Relaxed structures: ZnTe2V2O10

One point defect at a time was put into ZnTe2V2O10: O vacancy (site 1 of 5); V vacancy; Te vacancy. The perfect cell has 30 atoms. Its lattice was held, and the atoms relaxed.

ZnTe2V2O10 (P-1), relaxed in r2SCAN:
{"group": "P-1", "cell": {"a": 4.814, "b": 6.381, "c": 6.543, "alpha": 84.89, "beta": 70.11, "gamma": 72.92}, "sites": [["O", "2i", 0.0469, 0.0265, 0.2918], ["O", "2i", 0.2822, 0.6172, 0.4107], ["O", "2i", 0.2975, 0.6653, 0.9588], ["O", "2i", 0.3494, 0.1569, 0.8603], ["O", "2i", 0.4064, 0.1749, 0.4238], ["Te", "2i", 0.2827, 0.4076, 0.2209], ["V", "2i", 0.3583, 0.8874, 0.368], ["Zn", "1a", 0, 0, 0]]}

ZnTe2V2O10 (P-1), relaxed in PBEsol:
{"group": "P-1", "cell": {"a": 4.78, "b": 6.334, "c": 6.442, "alpha": 85.35, "beta": 69.58, "gamma": 74.27}, "sites": [["O", "2i", 0.0429, 0.0282, 0.293], ["O", "2i", 0.265, 0.6165, 0.4191], ["O", "2i", 0.2919, 0.6584, 0.9582], ["O", "2i", 0.3527, 0.1631, 0.8645], ["O", "2i", 0.4099, 0.1715, 0.4238], ["Te", "2i", 0.2764, 0.4012, 0.2172], ["V", "2i", 0.3524, 0.884, 0.3726], ["Zn", "1a", 0, 0, 0]]}

A neutral O vacancy (site 1 of 5) in ZnTe2V2O10 (P-1), 30-atom cell, spin-polarized, relaxed in r2SCAN:
29
Lattice="2.5396 0.1048 -6.1727 2.9569 -6.0909 -0.0461 -6.6716 -6.1175 0.03" pbc="T T T"
O -0.037 -4.007 -5.959
O -1.888 -10.101 -5.877
O 3.979 -6.902 -5.302
O -1.037 -6.911 -5.238
Te 3.262 -3.538 -4.859
Te -1.495 -3.543 -4.811
O 1.653 -5.876 -4.496
V 3.029 -6.692 -3.94
O -2.774 -8.331 -3.651
V -1.642 -6.841 -3.66
O -0.643 -2.289 -3.676
O -0.842 -4.939 -3.551
O -2.721 -11.076 -3.526
O -0.174 -7.151 -2.623
O -0.53 -9.779 -2.523
O 1.42 -3.691 -2.533
O 1.538 -1.007 -2.532
V 0.604 -5.31 -2.338
O -2.731 -6.211 -2.074
V -4.371 -5.358 -2.118
O 2.049 -6.218 -1.996
Te 0.406 -8.65 -1.367
Te -4.447 -8.535 -1.331
O -0.178 -5.151 -0.912
O -5.106 -5.17 -0.618
O -1.087 -8.145 -0.267
Zn 2.841 -6.115 -0.223
O 0.713 -2.061 -0.245
Zn -1.936 -6.179 -0.107

A neutral O vacancy (site 1 of 5) in ZnTe2V2O10 (P-1), 30-atom cell, spin-polarized, relaxed in PBEsol:
29
Lattice="2.5026 0.0822 -6.0488 3.0072 -6.1243 -0.0296 -6.5515 -6.0377 0.0178" pbc="T T T"
O -1.731 -10.037 -5.779
O 0.023 -3.937 -5.819
O -0.918 -6.978 -5.199
O 3.963 -6.969 -5.202
Te 3.232 -3.613 -4.786
Te -1.543 -3.53 -4.747
O 1.653 -5.837 -4.336
V 3.036 -6.737 -3.785
O -2.696 -8.266 -3.564
V -1.542 -6.857 -3.641
O -0.856 -4.97 -3.523
O -0.725 -2.282 -3.54
O -2.513 -11.037 -3.444
O -0.133 -7.137 -2.558
O 1.488 -3.691 -2.558
O -0.379 -9.787 -2.474
O 1.526 -0.987 -2.48
V 0.659 -5.313 -2.357
V -4.223 -5.292 -2.093
O -2.677 -6.178 -1.978
O 2.116 -6.239 -1.945
Te 0.568 -8.611 -1.284
Te -4.276 -8.469 -1.31
O -0.124 -5.089 -0.9
O -4.945 -5.134 -0.568
O -1.01 -8.145 -0.26
Zn 2.876 -6.136 -0.168
O 0.703 -2.117 -0.239
Zn -1.776 -6.122 -0.082

A neutral Te vacancy in ZnTe2V2O10 (P-1), 30-atom cell, relaxed in r2SCAN:
29
Lattice="2.5396 0.1048 -6.1727 2.9569 -6.0909 -0.0461 -6.6716 -6.1175 0.03" pbc="T T T"
O -1.956 -10.11 -5.922
O -0.965 -6.868 -5.412
O 0.799 -1.337 -4.897
Te 3.229 -3.57 -4.812
O -3.284 -5.889 -4.432
O 1.545 -5.891 -4.139
V -1.861 -6.694 -4.018
O -2.538 -8.383 -3.712
V 3.057 -6.956 -3.606
O 3.917 -5.059 -3.594
O -0.86 -4.96 -3.576
O -0.939 -2.256 -3.012
O -0.374 -7.065 -2.776
V 0.543 -5.352 -2.784
O -0.378 -9.743 -2.634
O 1.416 -3.81 -2.416
O 1.479 -1.062 -2.396
V -4.157 -5.2 -2.308
O -2.812 -6.216 -1.924
Te 0.584 -8.341 -1.698
O 1.493 -6.454 -1.394
Te -4.45 -8.643 -1.201
O -5.014 -5.017 -0.925
O -0.677 -4.741 -0.728
O -0.724 -8.098 -0.404
O -1.653 -3.711 -0.429
Zn -1.734 -6.445 -0.233
O 0.71 -2.079 -0.174
Zn -3.682 -12.129 -0.104

A neutral Te vacancy in ZnTe2V2O10 (P-1), 30-atom cell, relaxed in PBEsol:
29
Lattice="2.5026 0.0822 -6.0488 3.0072 -6.1243 -0.0296 -6.5515 -6.0377 0.0178" pbc="T T T"
O -1.812 -10.035 -5.778
O -0.951 -6.895 -5.311
O 0.834 -1.309 -4.877
Te 3.161 -3.612 -4.74
O -3.249 -5.847 -4.297
O 1.598 -5.909 -4.155
V -1.828 -6.689 -3.883
O -2.501 -8.345 -3.571
V 3.138 -6.959 -3.558
O 3.909 -5.117 -3.491
O -0.795 -4.958 -3.513
O -0.898 -2.225 -2.995
V 0.636 -5.358 -2.77
O -0.286 -7.055 -2.72
O -0.263 -9.742 -2.611
O 1.478 -3.816 -2.406
O 1.508 -1.061 -2.368
V -4.055 -5.174 -2.287
O -2.675 -6.183 -1.875
Te 0.679 -8.336 -1.635
O 1.589 -6.42 -1.383
Te -4.266 -8.543 -1.167
O -4.895 -4.981 -0.888
O -0.61 -4.684 -0.648
O -0.674 -8.128 -0.363
O -1.637 -3.741 -0.375
Zn -1.643 -6.456 -0.162
O 0.696 -2.12 -0.182
Zn -3.523 -12.026 -0.071
